Mn2SbBr (R3m)

Mn2SbBr was derived from Mn2AsBr (R3m; itself made from MnSe by substitution) by replacing As by Sb.

VASP relaxed the cell in rev-vdW-DF2, with PBE PAW potentials (Mn_pv, Br, Sb), a 500 eV cutoff, Gaussian smearing of 0.1 eV. That geometry also served for r2SCAN+rVV10 (VASP).

Computing times, on virtual CPUs of a shared server
Method | k-points | One run
rev-vdW-DF2 (VASP) | 11×11×11 | 1.7 min on 12 CPUs
r2SCAN+rVV10 (VASP) | 11×11×11 | 5.2 min on 6 CPUs
One run is the wall time to compute the 4-atom cell from scratch, at fixed geometry with those k-points, plus any analysis of its bands, orbitals and charges, which differs between methods.

A machine-learned potential finds that this structure, once disturbed, distorts and gains at least 53 meV per atom. The density of states is a broadened average over interpolated bands, and can be 20% or more from the value at the Fermi level itself. The formation energy's elemental references include the Br2 molecule and antiferromagnetic fcc Mn. The Fermi velocity is from interpolated bands, which at times puts it 10 to 20% too low. The spins were started antiparallel, and another order may lie lower.

data_Mn2SbBr
_symmetry_space_group_name_H-M 'R3m'
_symmetry_Int_Tables_number 160
_cell_length_a 3.723
_cell_length_b 3.723
_cell_length_c 22.459
_cell_angle_alpha 90
_cell_angle_beta 90
_cell_angle_gamma 120
loop_
_atom_site_label
_atom_site_fract_x
_atom_site_fract_y
_atom_site_fract_z
Mn1 0 0 0.0348
Mn2 0 0 0.4221
Sb1 0 0 0.1567
Br1 0 0 0.6364

Method | Formation energy (eV/atom) | Volume per atom (Å³) | Density of states at E_F (states/eV per atom) | Mean Fermi velocity (10⁵ m/s)
rev-vdW-DF2 | 0.020 | 22.47 | 0.53 | 2.4
r2SCAN+rVV10 | n/a | n/a | 0.35 | 3.8

It has no band gap in rev-vdW-DF2, and the states at the Fermi level are mainly Mn d.